Computed properties of MgZnAsCl (P3m1)

The starting structure is that of ZnTe (P6_3mc), with Te replaced by equal parts of As and Cl and half of the Zn replaced by Mg in one ordered arrangement.

How was it computed?
VASP relaxed the cell in PBE+D3(BJ), with PBE PAW potentials (Mg, Cl, Zn, As), a 450 eV cutoff, Gaussian smearing of 0.02 eV. That geometry also served for the hybrid HSE06 (VASP) and r2SCAN+D3(BJ) (VASP).

Computing times, on virtual CPUs of a shared server
Method | k-points | One run
PBE+D3(BJ) (VASP) | 8×8×4 | 44 s on 1 CPU
r2SCAN+D3(BJ) (VASP) | 8×8×4 | 8.5 min on 1 CPU
HSE06 (VASP) | 4×4×2 | 3.2 min on 1 CPU
One run is the wall time to compute the 4-atom cell from scratch, at fixed geometry with those k-points, plus any analysis of its bands, orbitals and charges, which differs between methods.

What does the calculation predict?
Property | Method and value
Band gap (eV) | PBE+D3(BJ) gives 0.00, HSE06 gives 0.54, r2SCAN+D3(BJ) gives 0.20
Formation energy (eV/atom) | PBE+D3(BJ) gives −0.694
Volume per atom (Å³) | PBE+D3(BJ) gives 24.05
Bulk modulus (GPa) | PBE+D3(BJ) gives 30
Highest TO phonon at Γ (cm⁻¹) | PBE+D3(BJ) gives 306

It has no band gap in PBE+D3(BJ). Local-orbital revPBE+D3(BJ) in the program CP2K has no result, as it failed a test of convergence.

What is known of its stability?
At 0 K, PBE+D3(BJ) finds no imaginary vibration at the zone centre.

Where are the atoms?
The crystal is trigonal (P3m1). Its primitive cell in extended XYZ format, in Å:
4
Lattice="4.1438 0 0 -2.0719 3.5886 0 0 0 6.4693" pbc="T T T"
Mg 0 2.392 0.187
Cl 2.072 1.196 5.753
Zn 2.072 1.196 2.679
As 0 2.392 2.703

Mg has 1 As at 2.52 and 3 Cl at 2.56 Å; Zn has 3 As at 2.39 Å.